Crystal record: MgCu4O5 (R3m)

This crystal was modelled from MgZn4O5 (R3m; itself made from ZnO by substitution) by replacing Zn by Cu.

Method
Structure relaxed by PBE in the program VASP. Relaxed separately: the machine-learned potential MACE-MPA-0.

Computing times, on virtual CPUs of a shared server
Method | k-points | One run
PBE (VASP) | 10×10×10 | 4.3 min on 12 CPUs
MACE-MPA-0 | n/a | under 1 s on 1 CPU
One run is the wall time to compute the 10-atom cell from scratch, at fixed geometry with those k-points, plus any analysis of its bands, orbitals and charges, which differs between methods.

The density of states is a broadened average over interpolated bands, and can be 20% or more from the value at the Fermi level itself. PBE often misses the gap of magnetic compounds like this one. The spins were started parallel, and another order may lie lower.

Structure
The crystal is trigonal (R3m). Its primitive cell in fractional coordinates:
a, b, c = 3.224, 3.224, 13.193 Å; α, β, γ = 90°, 97.02°, 60°
O 0.6981 0.651 0.0471
O 0.4984 0.2508 0.2475
O 0.2982 0.8509 0.4473
O 0.101 0.4495 0.6515
O 0.8999 0.0501 0.8498
Mg 0.6016 0.1992 0.4024
Cu 0.0005 0.9997 0.0008
Cu 0.801 0.5995 0.2015
Cu 0.4009 0.7996 0.6013
Cu 0.2006 0.3997 0.8009

Properties
Property | PBE | MACE-MPA-0
Formation energy (eV/atom) | −0.867 | n/a
Spin moment per atom (μB) | 0.08 | n/a
Volume per atom (Å³) | 11.76 | 11.76
Bulk modulus (GPa) | n/a | 128
Density of states at E_F (states/eV per atom) | 1.00 | n/a

It has no band gap in PBE, and the states at the Fermi level are mainly Cu d and O p.

Stability
At 0 K, MACE-MPA-0 finds no imaginary vibration in a supercell of 40 atoms.